Relaxed structures: CaSi2

One point defect at a time was put into CaSi2: Si vacancy (site 1 of 2); C interstitial. The perfect cell has 24 atoms. Its lattice was held, and the atoms relaxed.

A neutral Si vacancy (site 1 of 2) in CaSi2 (R-3m), 24-atom cell, relaxed in r2SCAN (VASP):
{"group": "R3m", "cell": {"a": 7.738, "c": 30.38}, "sites": [["Ca", "3a", 0, 0, 0.0771], ["Ca", "3a", 0, 0, 0.9267], ["Ca", "9b", 0.0004, 0.5002, 0.9209], ["Ca", "9b", 0.0006, 0.5003, 0.0761], ["Si", "3a", 0, 0, 0.1812], ["Si", "3a", 0, 0, 0.6557], ["Si", "3a", 0, 0, 0.8166], ["Si", "9b", 0.1675, 0.335, 0.1505], ["Si", "9b", 0.1678, 0.3356, 0.5154], ["Si", "9b", 0.1724, 0.3448, 0.6726], ["Si", "9b", 0.1867, 0.3735, 0.9965]]}

A neutral Si vacancy (site 1 of 2) in CaSi2 (R-3m), 24-atom cell, relaxed in PBEsol (Quantum ESPRESSO):
{"group": "R3m", "cell": {"a": 7.699, "c": 29.825}, "sites": [["Ca", "3a", 0, 0, 0.0768], ["Ca", "3a", 0, 0, 0.926], ["Ca", "9b", 0.1671, 0.3342, 0.4096], ["Ca", "9b", 0.1673, 0.3346, 0.2544], ["Si", "3a", 0, 0, 0.1819], ["Si", "3a", 0, 0, 0.658], ["Si", "3a", 0, 0, 0.8161], ["Si", "9b", 0.1672, 0.3344, 0.1499], ["Si", "9b", 0.1676, 0.3352, 0.5159], ["Si", "9b", 0.1735, 0.347, 0.6713], ["Si", "9b", 0.1925, 0.385, 0.9971]]}

A neutral C interstitial in CaSi2 (R-3m), 24-atom cell, relaxed in r2SCAN (VASP):
25
Lattice="-3.8692 6.7017 0 -3.8692 -6.7017 0 0 4.4678 10.1267" pbc="T T T"
Si -3.833 4.276 0.2
Si -3.833 -4.491 0.373
Si -5.763 -1.087 0.392
Si -1.903 -1.087 0.392
C -3.833 2.848 1.406
Ca -3.833 0.402 2.353
Ca -5.833 3.482 2.511
Ca -1.834 3.482 2.511
Ca -3.833 6.757 2.493
Si -3.833 -2.142 4.613
Si -5.778 1.157 4.605
Si -1.888 1.157 4.605
Si -3.833 4.553 4.654
Si -3.833 0.07 5.559
Si -5.772 3.379 5.55
Si -1.894 3.379 5.55
Si -3.833 6.779 5.602
Ca -3.833 -2.341 7.592
Ca -5.752 1.111 7.724
Ca -1.915 1.111 7.724
Ca -3.833 4.428 7.655
Si -5.911 5.468 9.498
Si -1.755 5.468 9.498
Si -3.833 2.24 9.748
Si -3.833 6.467 9.93

A neutral C interstitial in CaSi2 (R-3m), 24-atom cell, relaxed in PBEsol (Quantum ESPRESSO):
25
Lattice="-3.8497 6.6678 0 -3.8497 -6.6678 0 0 4.4452 9.9416" pbc="T T T"
Si -3.814 4.252 0.186
Si -3.814 -4.444 0.381
Si -5.739 -1.066 0.394
Si -1.888 -1.066 0.394
C -3.814 2.811 1.389
Ca -3.814 0.391 2.301
Ca -5.803 3.462 2.45
Ca -1.825 3.462 2.45
Ca -3.814 6.736 2.43
Si -3.814 -2.13 4.52
Si -5.746 1.145 4.512
Si -1.881 1.145 4.512
Si -3.814 4.535 4.543
Si -3.814 0.064 5.489
Si -5.735 3.362 5.457
Si -1.893 3.362 5.457
Si -3.814 6.745 5.52
Ca -3.814 -2.395 7.47
Ca -3.814 4.41 7.529
Ca -5.722 1.118 7.601
Ca -1.906 1.118 7.601
Si -5.912 5.45 9.304
Si -1.715 5.45 9.304
Si -3.814 2.25 9.58
Si -3.814 6.41 9.721
